NbWMo2C2N2 (Pmm2)

This crystal was modelled from WMoCN (Pmm2; itself made from WN by substitution) by making a 1 + 1 superlattice of W and Nb (010) planes (on the ordered crystal's own axes).

Method
r2SCAN: meta-GGA DFT (VASP), gave the structure
MACE-MPA-0: machine-learned potential, relaxed for itself

Computing times, on virtual CPUs of a shared server
Method | k-points | One run
r2SCAN (VASP) | 14×8×7 | not given
r2SCAN (GPAW) | 14×8×7 | 5.8 min on 8 CPUs
revTPSS (VASP) | 14×8×7 | not given
MACE-MPA-0 | n/a | under 1 s on 1 CPU
One run is the wall time to compute the 8-atom cell from scratch, at fixed geometry with those k-points, plus any analysis of its bands, orbitals and charges, which differs between methods.

The density of states is a broadened average over interpolated bands, and can be 20% or more from the value at the Fermi level itself. The formation energy's elemental references include diamond-cubic C.

Structure
The crystal is orthorhombic (Pmm2). Its primitive cell in JSON:
{"lattice_angstrom": [[2.8276, 0.0, 0.0], [0.0, 5.0509, 0.0], [0.0, 0.0, 5.8643]], "species": ["C", "C", "N", "N", "Mo", "Mo", "Nb", "W"], "fractional": [[0.0, 0.8302, 0.9941], [0.0, 0.8302, 0.5059], [0.0, 0.3407, 0.25], [0.0, 0.3303, 0.75], [0.5, 0.5008, 0.9975], [0.5, 0.5008, 0.5025], [0.5, 0.0022, 0.25], [0.5, 0.998, 0.75]]}

Properties
Property | r2SCAN | MACE-MPA-0
Formation energy (eV/atom) | −0.547 | −0.315
Volume per atom (Å³) | 10.47 | 10.35
Bulk modulus (GPa) | n/a | 348
Density of states within 0.4 eV of E_F (states/eV per atom) | 0.21 | n/a

It has no band gap in r2SCAN, and the states at the Fermi level are mainly Mo d.

Stability
At 0 K, MACE-MPA-0 finds no imaginary vibration in a supercell of 32 atoms.